Monoclinic Cu2ZnCdV2O8 from first principles

Cu2ZnCdV2O8 was built from CuCdVO4 (Cmcm) by replacing 50% of the Cd by Zn in an ordered pattern.

How was it computed?
The geometry is from r2SCAN (our DFT code, 500 eV cutoff) under symmetry constraints. Single-point runs followed with the hybrid HSE06 (VASP). Values from PBEsol (our DFT code) follow a separate relaxation.

Computing times, on virtual CPUs of a shared AMD EPYC server
Method | k-points | One run
r2SCAN (our DFT code) | 5×5×4 | 53 s on 1 CPU
PBEsol (our DFT code) | 5×5×4 | 31 s on 1 CPU
r2SCAN-L (VASP) | 5×5×4 | not given
r2SCAN+D3(BJ) (our DFT code) | 5×5×4 | 39 s on 1 CPU
Hartree-Fock (VASP) | 3×3×2 | not given
HSE06 (VASP) | 3×3×2 | not given
One run is the wall time to compute the 14-atom cell from scratch, at fixed geometry with those k-points, plus any analysis of its bands, orbitals and charges, which differs between methods.

Where are the atoms?
The crystal is monoclinic (C2/m). Its primitive cell in POSCAR format:
Cu2ZnCdV2O8
1.0
2.9018 -4.3949 -0.0134
2.9018 4.3949 0.0134
0 0.0191 6.4068
O V Cu Zn Cd
8 2 2 1 1
Direct
0.7346 0.2654 0.0292
0.2654 0.7346 0.9708
0.2384 0.7616 0.5347
0.7616 0.2384 0.4653
0.7247 0.7634 0.7315
0.2753 0.2366 0.2685
0.7634 0.7247 0.2685
0.2366 0.2753 0.7315
0.362 0.638 0.7417
0.638 0.362 0.2583
0.682 0.318 0.741
0.318 0.682 0.259
0 0 0.5
0 0 0

What is known of its stability?
At 0 K, r2SCAN finds no imaginary vibration at the zone centre.

What does the calculation predict?
Property | r2SCAN | HSE06 | PBEsol
Band gap (eV) | 1.18 | 2.34 | 1.20
Formation energy (eV/atom) | −1.816 | n/a | −1.651
Volume per atom (Å³) | 11.67 | n/a | 11.52
Mean static permittivity | 16.7 | n/a | 15.9

In r2SCAN the gap is indirect; the valence edge is mainly Cu d; the conduction edge is mainly V d. Hartree-Fock typically makes a semiconductor's gap 5.9 eV too wide. Hartree-Fock in the program VASP disagrees on the band gap, giving 11.48 eV.